Relaxed structures: Ti4SnN2O

Films of Ti4SnN2O with (11-20) faces were cut to different thicknesses. Each has the bulk's composition, and bare surfaces. Indices refer to the conventional cell of the ordered crystal (P-6m2). The in-plane lattice was held at the bulk's, and all atoms relaxed.

The (11-20) surface of Ti4SnN2O (P-6m2), 4.6 Å film, relaxed in r2SCAN:
24
Lattice="11.8305 0 0 0 5.3052 0 0 0 16.039" pbc="T T F"
Sn 0 2.411 6.41
Ti 2.418 0.721 6.561
Ti 9.412 0.721 6.561
Ti 4.464 2.686 6.64
Ti 7.366 2.686 6.64
N 3.484 4.42 6.573
N 8.346 4.42 6.573
O 5.915 1.245 6.683
Ti 4.618 0.148 8.02
Ti 7.213 0.148 8.02
N 3.348 1.783 8.02
N 8.482 1.783 8.02
Ti 2.272 3.563 8.02
O 5.915 3.576 8.02
Ti 9.558 3.563 8.02
Sn 0 5.177 8.02
O 5.915 1.245 9.356
Ti 4.464 2.686 9.399
Ti 7.366 2.686 9.399
Ti 2.418 0.721 9.479
Ti 9.412 0.721 9.479
N 3.484 4.42 9.466
N 8.346 4.42 9.466
Sn 0 2.411 9.629

The (11-20) surface of Ti4SnN2O (P-6m2), 4.6 Å film, relaxed in PBEsol:
24
Lattice="11.7706 0 0 0 5.2639 0 0 0 16.039" pbc="T T F"
Sn 0 2.425 6.425
Ti 2.37 0.699 6.591
Ti 9.401 0.699 6.591
N 3.451 4.391 6.567
N 8.319 4.391 6.567
O 5.885 1.214 6.697
Ti 4.461 2.683 6.677
Ti 7.31 2.683 6.677
Ti 4.583 0.144 8.02
Ti 7.188 0.144 8.02
N 3.329 1.761 8.02
N 8.442 1.761 8.02
Ti 2.266 3.519 8.02
O 5.885 3.544 8.02
Ti 9.504 3.519 8.02
Sn 0 5.14 8.02
O 5.885 1.214 9.342
Ti 2.37 0.699 9.448
Ti 9.401 0.699 9.448
Ti 4.461 2.683 9.362
Ti 7.31 2.683 9.362
N 3.451 4.391 9.472
N 8.319 4.391 9.472
Sn 0 2.425 9.614

The (11-20) surface of Ti4SnN2O (P-6m2), 6.1 Å film, relaxed in r2SCAN:
32
Lattice="11.8305 0 0 0 5.3052 0 0 0 17.5585" pbc="T T F"
Sn 0 2.428 6.068
Ti 2.381 0.744 6.519
Ti 9.45 0.744 6.519
N 3.443 4.415 6.568
N 8.388 4.415 6.568
Ti 4.476 2.726 6.713
Ti 7.354 2.726 6.713
O 5.915 1.164 6.848
Sn 0 5.23 7.777
Ti 4.523 0.104 7.99
Ti 7.307 0.104 7.99
Ti 2.246 3.492 7.961
Ti 9.584 3.492 7.961
O 5.915 3.611 7.994
N 3.326 1.755 8.055
N 8.504 1.755 8.055
N 3.326 4.407 9.503
N 8.504 4.407 9.503
Ti 2.246 0.839 9.598
Ti 9.584 0.839 9.598
O 5.915 0.958 9.565
Ti 4.523 2.756 9.568
Ti 7.307 2.756 9.568
Sn 0 2.577 9.782
O 5.915 3.817 10.71
Ti 4.476 0.073 10.846
Ti 7.354 0.073 10.846
N 3.443 1.763 10.991
N 8.388 1.763 10.991
Ti 2.381 3.396 11.04
Ti 9.45 3.396 11.04
Sn 0 5.081 11.491

The (11-20) surface of Ti4SnN2O (P-6m2), 6.1 Å film, relaxed in PBEsol:
32
Lattice="11.7706 0 0 0 5.2639 0 0 0 17.5585" pbc="T T F"
Sn 0 2.444 6.137
Ti 2.342 0.724 6.56
Ti 9.429 0.724 6.56
N 3.415 4.38 6.576
N 8.356 4.38 6.576
O 5.885 1.159 6.841
Ti 4.473 2.71 6.757
Ti 7.298 2.71 6.757
Sn 0 5.184 7.815
Ti 4.501 0.092 8.008
Ti 7.269 0.092 8.008
Ti 2.237 3.468 7.977
Ti 9.534 3.468 7.977
O 5.885 3.587 8.007
N 3.301 1.739 8.05
N 8.469 1.739 8.05
N 3.301 4.371 9.508
N 8.469 4.371 9.508
Ti 2.237 0.836 9.581
Ti 9.534 0.836 9.581
O 5.885 0.955 9.552
Ti 4.501 2.724 9.551
Ti 7.269 2.724 9.551
Sn 0 2.552 9.743
O 5.885 3.791 10.718
Ti 4.473 0.078 10.802
Ti 7.298 0.078 10.802
N 3.415 1.748 10.983
N 8.356 1.748 10.983
Ti 2.342 3.356 10.999
Ti 9.429 3.356 10.999
Sn 0 5.076 11.422

The (11-20) surface of Ti4SnN2O (P-6m2), 7.6 Å film, relaxed in r2SCAN:
40
Lattice="11.8305 0 0 0 5.3052 0 0 0 19.0781" pbc="T T F"
Sn 0 2.47 6.134
Ti 2.421 0.753 6.528
Ti 9.409 0.753 6.528
N 3.475 4.413 6.579
N 8.355 4.413 6.579
Ti 4.485 2.703 6.688
Ti 7.346 2.703 6.688
O 5.915 1.159 6.826
Sn 0 5.225 7.755
Ti 4.557 0.112 7.98
Ti 7.274 0.112 7.98
N 3.357 1.765 8.045
N 8.473 1.765 8.045
Ti 2.272 3.514 7.981
Ti 9.559 3.514 7.981
O 5.915 3.562 8.084
Ti 2.291 0.837 9.539
Ti 9.54 0.837 9.539
O 5.915 0.983 9.539
Sn 0 2.553 9.539
Ti 4.495 2.675 9.539
Ti 7.336 2.675 9.539
N 3.397 4.417 9.539
N 8.434 4.417 9.539
N 3.357 1.765 11.033
N 8.473 1.765 11.033
O 5.915 3.562 10.994
Ti 4.557 0.112 11.098
Ti 7.274 0.112 11.098
Ti 2.272 3.514 11.097
Ti 9.559 3.514 11.097
Sn 0 5.225 11.323
O 5.915 1.159 12.252
Ti 4.485 2.703 12.39
Ti 7.346 2.703 12.39
Ti 2.421 0.753 12.55
Ti 9.409 0.753 12.55
N 3.475 4.413 12.499
N 8.355 4.413 12.499
Sn 0 2.47 12.944

The (11-20) surface of Ti4SnN2O (P-6m2), 7.6 Å film, relaxed in PBEsol:
40
Lattice="11.7706 0 0 0 5.2639 0 0 0 19.0781" pbc="T T F"
Sn 0 2.464 6.176
Ti 2.376 0.73 6.573
Ti 9.394 0.73 6.573
N 3.446 4.383 6.581
N 8.324 4.383 6.581
O 5.885 1.153 6.834
Ti 4.485 2.701 6.751
Ti 7.286 2.701 6.751
Sn 0 5.179 7.784
Ti 4.531 0.102 7.999
Ti 7.24 0.102 7.999
N 3.329 1.746 8.047
N 8.442 1.746 8.047
Ti 2.262 3.491 7.999
Ti 9.508 3.491 7.999
O 5.885 3.537 8.079
Ti 2.277 0.828 9.539
Ti 9.494 0.828 9.539
O 5.885 0.979 9.539
Sn 0 2.539 9.539
Ti 4.464 2.642 9.539
Ti 7.306 2.642 9.539
N 3.379 4.385 9.539
N 8.392 4.385 9.539
N 3.329 1.746 11.031
N 8.442 1.746 11.031
O 5.885 3.537 10.999
Ti 4.531 0.102 11.079
Ti 7.24 0.102 11.079
Ti 2.262 3.491 11.079
Ti 9.508 3.491 11.079
Sn 0 5.179 11.294
O 5.885 1.153 12.244
Ti 4.485 2.701 12.327
Ti 7.286 2.701 12.327
Ti 2.376 0.73 12.505
Ti 9.394 0.73 12.505
N 3.446 4.383 12.497
N 8.324 4.383 12.497
Sn 0 2.464 12.903
